Computed properties of Mg7S5Se2 (R-3m)

This crystal was modelled from Pb7S5Se2 (R3m; itself made from PbS by substitution) by replacing Pb by Mg.

The geometry is from r2SCAN (VASP, 500 eV cutoff) under symmetry constraints. Single-point runs followed with the hybrid HSE06 (VASP). Values from PBEsol (VASP) and the machine-learned potential PET-OMat-S follow a separate relaxation.

Computing times, on virtual CPUs of a shared Intel Xeon server
Method | k-points | One run
r2SCAN (VASP) | 9×9×9 | 4.3 min on 4 CPUs
PBEsol (VASP) | 9×9×9 | 3.7 min on 2 CPUs
HSE06 (VASP) | 4×4×4 | 5.8 min on 16 CPUs
PET-OMat-S | n/a | under 1 s on 1 CPU
One run is the wall time to compute the 14-atom cell from scratch, at fixed geometry with those k-points, plus any analysis of its bands, orbitals and charges, which differs between methods. Semilocal runs correct the energies, forces and stresses of HSE06 (VASP) for a coarse k-mesh, and a single run's time leaves them out.

The formation energy's elemental references include the S8 molecule. The HSE06 k-mesh is coarse, which can put its gap about 0.1 eV off.

data_Mg7S5Se2
_symmetry_space_group_name_H-M 'R-3m'
_symmetry_Int_Tables_number 166
_cell_length_a 3.727
_cell_length_b 3.727
_cell_length_c 63.923
_cell_angle_alpha 90
_cell_angle_beta 90
_cell_angle_gamma 120
loop_
_atom_site_label
_atom_site_fract_x
_atom_site_fract_y
_atom_site_fract_z
S1 0 0 0.5
S2 0 0 0.0698
S3 0 0 0.3566
Se1 0 0 0.2151
Mg1 0 0 0.2868
Mg2 0 0 0.4264
Mg3 0 0 0.1434
Mg4 0 0 0

Band gap (eV): r2SCAN gives 2.63, HSE06 gives 2.90, PBEsol gives 1.93
Formation energy (eV/atom): r2SCAN gives −1.609, PBEsol gives −1.417, PET-OMat-S gives −1.367
Volume per atom (Å³): r2SCAN gives 18.31, PBEsol gives 18.15, PET-OMat-S gives 18.69
Bulk modulus (GPa): PET-OMat-S gives 70
Harmonic-mean electron mass (m_e): r2SCAN gives 0.337, PBEsol gives 0.324
Harmonic-mean hole mass (m_e): r2SCAN gives 0.57, PBEsol gives 0.52

In r2SCAN the gap is indirect; the valence edge is mainly Se p; the conduction edge is mainly Mg s.

At 0 K, PET-OMat-S finds no imaginary vibration in a supercell of 56 atoms.